Relaxed structures: Mn3CoNi12

In Mn3CoNi12, every Mn atom was replaced by Fe or Sn. Each began in the structure of Mn3CoNi12, and the atoms and the lattice relaxed within its symmetry.

Mn3CoNi12 (P4/mmm), spin-polarized, relaxed in PBEsol (VASP):
{"group": "P4/mmm", "cell": {"a": 3.494, "c": 14.036}, "sites": [["Co", "1b", 0, 0, 0.5], ["Mn", "1a", 0, 0, 0], ["Mn", "2g", 0, 0, 0.2501], ["Ni", "1c", 0.5, 0.5, 0], ["Ni", "1d", 0.5, 0.5, 0.5], ["Ni", "2h", 0.5, 0.5, 0.2521], ["Ni", "4i", 0, 0.5, 0.1255], ["Ni", "4i", 0, 0.5, 0.3785]]}

Fe3CoNi12 (P4/mmm), spin-polarized, relaxed in r2SCAN (VASP):
{"group": "P4/mmm", "cell": {"a": 3.512, "c": 14.034}, "sites": [["Co", "1b", 0, 0, 0.5], ["Fe", "1a", 0, 0, 0], ["Fe", "2g", 0, 0, 0.2513], ["Ni", "1c", 0.5, 0.5, 0], ["Ni", "1d", 0.5, 0.5, 0.5], ["Ni", "2h", 0.5, 0.5, 0.2505], ["Ni", "4i", 0, 0.5, 0.1253], ["Ni", "4i", 0, 0.5, 0.3754]]}

Fe3CoNi12 (P4/mmm), spin-polarized, relaxed in PBEsol (VASP):
{"group": "P4/mmm", "cell": {"a": 3.478, "c": 13.958}, "sites": [["Co", "1b", 0, 0, 0.5], ["Fe", "1a", 0, 0, 0], ["Fe", "2g", 0, 0, 0.2508], ["Ni", "1c", 0.5, 0.5, 0], ["Ni", "1d", 0.5, 0.5, 0.5], ["Ni", "2h", 0.5, 0.5, 0.2507], ["Ni", "4i", 0, 0.5, 0.1253], ["Ni", "4i", 0, 0.5, 0.3759]]}
